Relaxed structures: Sn4Te3Se

In Sn4Te3Se, every Sn atom was replaced by Ca, Ge or Pb. Each began in the structure of Sn4Te3Se, and the atoms and the lattice relaxed within its symmetry.

Sn4Te3Se (Pm-3m), unstable to distortion according to a learned potential, relaxed in r2SCAN+SOC (our DFT code):
{"group": "Pm-3m", "cell": {"a": 6.284}, "sites": [["Se", "1b", 0.5, 0.5, 0.5], ["Sn", "1a", 0, 0, 0], ["Sn", "3c", 0, 0.5, 0.5], ["Te", "3d", 0, 0, 0.5]]}

Sn4Te3Se (Pm-3m), unstable to distortion according to a learned potential, relaxed in rMS-RPBEl (VASP):
{"group": "Pm-3m", "cell": {"a": 6.265}, "sites": [["Se", "1b", 0.5, 0.5, 0.5], ["Sn", "1a", 0, 0, 0], ["Sn", "3c", 0, 0.5, 0.5], ["Te", "3d", 0, 0, 0.5]]}

Sn4Te3Se (Pm-3m), unstable to distortion according to a learned potential, relaxed in HSE06 (our DFT code):
{"group": "Pm-3m", "cell": {"a": 6.279}, "sites": [["Se", "1b", 0.5, 0.5, 0.5], ["Sn", "1a", 0, 0, 0], ["Sn", "3c", 0, 0.5, 0.5], ["Te", "3d", 0, 0, 0.5]]}

Ge4Te3Se (Pm-3m), unstable to distortion according to a learned potential, relaxed in r2SCAN+SOC (our DFT code):
{"group": "Pm-3m", "cell": {"a": 5.892}, "sites": [["Ge", "1a", 0, 0, 0], ["Ge", "3c", 0, 0.5, 0.5], ["Se", "1b", 0.5, 0.5, 0.5], ["Te", "3d", 0, 0, 0.5]]}

Ge4Te3Se (Pm-3m), unstable to distortion according to a learned potential, relaxed in rMS-RPBEl (VASP):
{"group": "Pm-3m", "cell": {"a": 5.846}, "sites": [["Ge", "1a", 0, 0, 0], ["Ge", "3c", 0, 0.5, 0.5], ["Se", "1b", 0.5, 0.5, 0.5], ["Te", "3d", 0, 0, 0.5]]}

Ge4Te3Se (Pm-3m), unstable to distortion according to a learned potential, relaxed in HSE06 (our DFT code):
{"group": "Pm-3m", "cell": {"a": 5.887}, "sites": [["Ge", "1a", 0, 0, 0], ["Ge", "3c", 0, 0.5, 0.5], ["Se", "1b", 0.5, 0.5, 0.5], ["Te", "3d", 0, 0, 0.5]]}

Pb4Te3Se (Pm-3m), unstable to distortion according to a learned potential, relaxed in rMS-RPBEl (VASP):
{"group": "Pm-3m", "cell": {"a": 6.449}, "sites": [["Pb", "1a", 0, 0, 0], ["Pb", "3c", 0, 0.5, 0.5], ["Se", "1b", 0.5, 0.5, 0.5], ["Te", "3d", 0, 0, 0.5]]}

Pb4Te3Se (Pm-3m), unstable to distortion according to a learned potential, relaxed in HSE06 (our DFT code):
{"group": "Pm-3m", "cell": {"a": 6.44}, "sites": [["Pb", "1a", 0, 0, 0], ["Pb", "3c", 0, 0.5, 0.5], ["Se", "1b", 0.5, 0.5, 0.5], ["Te", "3d", 0, 0, 0.5]]}

Pb4Te3Se (Pm-3m), held on the lattice of Sn4Te3Se, relaxed in PBEsol (GPAW):
{"group": "Pm-3m", "cell": {"a": 6.189}, "sites": [["Pb", "1a", 0, 0, 0], ["Pb", "3c", 0, 0.5, 0.5], ["Se", "1b", 0.5, 0.5, 0.5], ["Te", "3d", 0, 0, 0.5]]}

Pb4Te3Se (Pm-3m), held on the lattice of Sn4Te3Se, relaxed in rMS-RPBEl (VASP):
{"group": "Pm-3m", "cell": {"a": 6.265}, "sites": [["Pb", "1a", 0, 0, 0], ["Pb", "3c", 0, 0.5, 0.5], ["Se", "1b", 0.5, 0.5, 0.5], ["Te", "3d", 0, 0, 0.5]]}

Pb4Te3Se (Pm-3m), held on the lattice of Sn4Te3Se, relaxed in HSE06 (our DFT code):
{"group": "Pm-3m", "cell": {"a": 6.279}, "sites": [["Pb", "1a", 0, 0, 0], ["Pb", "3c", 0, 0.5, 0.5], ["Se", "1b", 0.5, 0.5, 0.5], ["Te", "3d", 0, 0, 0.5]]}
